Relaxed structures: CrMoN2

The Cr and Mo atoms of CrMoN2 were arranged in different patterns on the sites that they share. All patterns used one cell of 16 atoms with 8 of these sites, and the atoms and the lattice relaxed.

CrMoN2 (Cm), relaxed in PBEsol (VASP):
{"group": "Cm", "cell": {"a": 9.603, "b": 5.53, "c": 5.372, "beta": 90.16}, "sites": [["Cr", "2a", 0.0131, 0, 0.4915], ["Cr", "2a", 0.49, 0.5, 0.9917], ["Cr", "4b", 0.2393, 0.2306, 0.493], ["Mo", "2a", 0.0058, 0.5, 0.4894], ["Mo", "2a", 0.4997, 0, 0.9877], ["Mo", "4b", 0.2559, 0.2596, 0.9916], ["N", "2a", 0.1632, 0, 0.2402], ["N", "2a", 0.1718, 0.5, 0.255], ["N", "2a", 0.3309, 0, 0.7282], ["N", "2a", 0.3342, 0.5, 0.7135], ["N", "4b", 0.0829, 0.2375, 0.741], ["N", "4b", 0.4176, 0.2554, 0.2529]]}

CrMoN2 (P-3m1), P-3m1 order with 62% unlike pairs, unstable to distortion according to a learned potential, relaxed in PBEsol (VASP) (doubtful):
{"group": "P-3m1", "cell": {"a": 5.527, "c": 5.382}, "sites": [["Cr", "1b", 0, 0, 0.5], ["Cr", "3e", 0, 0.5, 0], ["Mo", "1a", 0, 0, 0], ["Mo", "3f", 0, 0.5, 0.5], ["N", "2d", "1/3", "2/3", 0.2319], ["N", "6i", 0.1675, 0.3349, 0.7568]]}

CrMoN2 (Pmma), relaxed in PBEsol (VASP) (doubtful: the cells may differ in a second way, such as a distortion that only some of them made, so their differences needn't come from the stated change):
{"group": "Pmma", "cell": {"a": 5.407, "b": 2.761, "c": 4.761}, "sites": [["Cr", "2d", 0, 0.5, 0.5], ["Mo", "2a", 0, 0, 0], ["N", "2e", 0.25, 0, 0.3437], ["N", "2f", 0.25, 0.5, 0.8208]]}

CrMoN2 (P-3m1), P-3m1 order with 25% unlike pairs, relaxed in PBEsol (VASP) (doubtful: the cells may differ in a second way, such as a distortion that only some of them made, so their differences needn't come from the stated change):
{"group": "P-3m1", "cell": {"a": 2.766, "c": 5.351}, "sites": [["Cr", "1a", 0, 0, 0], ["Mo", "1b", 0, 0, 0.5], ["N", "2d", "1/3", "2/3", 0.7687]]}
